Relaxed structures: LuH2

In LuH2, every Lu atom was replaced by Sc, Ti, Cr or Er. Each began in the structure of LuH2, and the atoms and the lattice relaxed within its symmetry.

ErH2 (Fm-3m), spin-polarized, relaxed in PBEsol (VASP):
{"group": "Fm-3m", "cell": {"a": 5.147}, "sites": [["Er", "4a", 0, 0, 0], ["H", "8c", 0.25, 0.25, 0.25]]}

ErH2 (Fm-3m), spin-polarized, relaxed in r2SCAN (VASP):
{"group": "Fm-3m", "cell": {"a": 5.158}, "sites": [["Er", "4a", 0, 0, 0], ["H", "8c", 0.25, 0.25, 0.25]]}
